Relaxed structures: GdTaO4

The amount of Ti in GdTaO4 was varied, by putting it in place of one Ta atom in cells of 48 and 24 atoms. In each cell the atoms and the lattice relaxed.

Ti substituting for Ta in GdTaO4 (P2/c), 12.5% Ti, spin-polarized, relaxed in PBEsol:
{"group": "C2", "cell": {"a": 13.88, "b": 10.914, "c": 10.26, "beta": 130.27}, "sites": [["Gd", "4c", 0.0004, 0.991, 0.7516], ["Gd", "4c", 0.0005, 0.4937, 0.2473], ["Gd", "4c", 0.2477, 0.758, 0.0006], ["Gd", "4c", 0.2494, 0.7572, 0.4974], ["O", "4c", 0.0715, 0.8305, 0.9498], ["O", "4c", 0.0733, 0.8336, 0.449], ["O", "4c", 0.0734, 0.3339, 0.4493], ["O", "4c", 0.0739, 0.3329, 0.9497], ["O", "4c", 0.1196, 0.1552, 0.7348], ["O", "4c", 0.1202, 0.6556, 0.7349], ["O", "4c", 0.1202, 0.1553, 0.2355], ["O", "4c", 0.1204, 0.6538, 0.2317], ["O", "4c", 0.1296, 0.0952, 0.5138], ["O", "4c", 0.1297, 0.5957, 0.5137], ["O", "4c", 0.13, 0.0942, 0.0145], ["O", "4c", 0.1339, 0.5937, 0.0144], ["O", "4c", 0.1761, 0.4173, 0.8001], ["O", "4c", 0.1763, 0.9165, 0.8008], ["O", "4c", 0.1771, 0.4158, 0.3005], ["O", "4c", 0.1778, 0.9175, 0.3025], ["Ta", "2a", 0, 0.2212, 0], ["Ta", "2b", 0, 0.2215, 0.5], ["Ta", "2b", 0, 0.7215, 0.5], ["Ta", "4c", 0.2492, 0.5305, 0.2494], ["Ta", "4c", 0.2498, 0.5296, 0.7498], ["Ti", "2a", 0, 0.7227, 0]]}

Ti substituting for Ta in GdTaO4 (P2/c), 25% Ti, spin-polarized, relaxed in PBEsol:
24
Lattice="4.483 0 5.278 -5.1163 5.4425 0.0193 -5.1163 -5.4425 0.0193" pbc="T T T"
O -6.456 -3.057 0.119
O -6.486 2.399 0.079
O -3.889 0.443 0.558
O -9.023 0.46 0.592
Ta -2.713 -3.743 1.348
Gd -5.275 -1.272 1.344
Gd -0.158 -1.283 1.324
Ta -2.72 1.699 1.32
O -6.66 0.443 2.129
O -1.527 0.46 2.095
O -4.093 -3.057 2.568
O -4.063 2.399 2.609
O -1.745 -2.403 2.702
O -1.706 3.047 2.714
O -4.196 -0.481 3.228
O 0.909 -0.446 3.187
Ti -3.033 -1.654 3.983
Gd -5.6 1.28 3.997
Gd -0.466 1.28 3.968
Ta -3.033 3.768 3.983
O -1.87 -0.481 4.737
O 3.258 -0.446 4.74
O 0.756 -2.396 5.232
O 0.795 3.04 5.244
